Relaxed structures: VPd3

In VPd3, one V atom in 8 was replaced by Ti, Nb or Mo. All runs used one cell of 32 atoms, in which the atoms and the lattice relaxed.

VPd3 (I4/mmm), spin-polarized, relaxed in r2SCAN:
{"group": "I4/mmm", "cell": {"a": 3.846, "c": 7.805}, "sites": [["Pd", "2b", 0, 0, 0.5], ["Pd", "4d", 0, 0.5, 0.25], ["V", "2a", 0, 0, 0]]}

Ti substituting for V in VPd3 (I4/mmm), 1 in 8, spin-polarized, relaxed in r2SCAN:
{"group": "P4/mmm", "cell": {"a": 7.719, "c": 7.785}, "sites": [["Pd", "1b", 0, 0, 0.5], ["Pd", "1d", 0.5, 0.5, 0.5], ["Pd", "2e", 0, 0.5, 0.5], ["Pd", "4j", 0.2504, 0.2504, 0], ["Pd", "8s", 0, 0.2511, 0.2506], ["Pd", "8t", 0.2503, 0.5, 0.2503], ["Ti", "1a", 0, 0, 0], ["V", "1c", 0.5, 0.5, 0], ["V", "2f", 0, 0.5, 0], ["V", "4k", 0.25, 0.25, 0.5]]}

Ti substituting for V in VPd3 (I4/mmm), 1 in 8, spin-polarized, relaxed in PBEsol (doubtful):
{"group": "P4/mmm", "cell": {"a": 7.646, "c": 7.713}, "sites": [["Pd", "1b", 0, 0, 0.5], ["Pd", "1d", 0.5, 0.5, 0.5], ["Pd", "2e", 0, 0.5, 0.5], ["Pd", "4j", 0.2518, 0.2518, 0], ["Pd", "8s", 0, 0.2513, 0.2515], ["Pd", "8t", 0.2503, 0.5, 0.251], ["Ti", "1a", 0, 0, 0], ["V", "1c", 0.5, 0.5, 0], ["V", "2f", 0, 0.5, 0], ["V", "4k", 0.25, 0.25, 0.5]]}

Nb substituting for V in VPd3 (I4/mmm), 1 in 8, spin-polarized, relaxed in r2SCAN:
{"group": "P4/mmm", "cell": {"a": 7.735, "c": 7.806}, "sites": [["Nb", "1a", 0, 0, 0], ["Pd", "1b", 0, 0, 0.5], ["Pd", "1d", 0.5, 0.5, 0.5], ["Pd", "2e", 0, 0.5, 0.5], ["Pd", "4j", 0.2503, 0.2503, 0], ["Pd", "8s", 0, 0.2516, 0.2508], ["Pd", "8t", 0.2503, 0.5, 0.2502], ["V", "1c", 0.5, 0.5, 0], ["V", "2f", 0, 0.5, 0], ["V", "4k", 0.2507, 0.2507, 0.5]]}

Nb substituting for V in VPd3 (I4/mmm), 1 in 8, spin-polarized, relaxed in PBEsol (doubtful):
{"group": "P4/mmm", "cell": {"a": 7.65, "c": 7.743}, "sites": [["Nb", "1a", 0, 0, 0], ["Pd", "1b", 0, 0, 0.5], ["Pd", "1d", 0.5, 0.5, 0.5], ["Pd", "2e", 0, 0.5, 0.5], ["Pd", "4j", 0.2516, 0.2516, 0], ["Pd", "8s", 0, 0.2518, 0.2523], ["Pd", "8t", 0.2503, 0.5, 0.2513], ["V", "1c", 0.5, 0.5, 0], ["V", "2f", 0, 0.5, 0], ["V", "4k", 0.2506, 0.2506, 0.5]]}

Mo substituting for V in VPd3 (I4/mmm), 1 in 8, spin-polarized, relaxed in r2SCAN:
{"group": "P4/mmm", "cell": {"a": 7.706, "c": 7.827}, "sites": [["Mo", "1a", 0, 0, 0], ["Pd", "1b", 0, 0, 0.5], ["Pd", "1d", 0.5, 0.5, 0.5], ["Pd", "2e", 0, 0.5, 0.5], ["Pd", "4j", 0.2488, 0.2488, 0], ["Pd", "8s", 0, 0.2505, 0.2499], ["Pd", "8t", 0.2499, 0.5, 0.2495], ["V", "1c", 0.5, 0.5, 0], ["V", "2f", 0, 0.5, 0], ["V", "4k", 0.2506, 0.2506, 0.5]]}

Mo substituting for V in VPd3 (I4/mmm), 1 in 8, spin-polarized, relaxed in PBEsol (doubtful):
{"group": "P4/mmm", "cell": {"a": 7.636, "c": 7.741}, "sites": [["Mo", "1a", 0, 0, 0], ["Pd", "1b", 0, 0, 0.5], ["Pd", "1d", 0.5, 0.5, 0.5], ["Pd", "2e", 0, 0.5, 0.5], ["Pd", "4j", 0.25, 0.25, 0], ["Pd", "8s", 0, 0.2507, 0.2516], ["Pd", "8t", 0.25, 0.5, 0.251], ["V", "1c", 0.5, 0.5, 0], ["V", "2f", 0, 0.5, 0], ["V", "4k", 0.2506, 0.2506, 0.5]]}
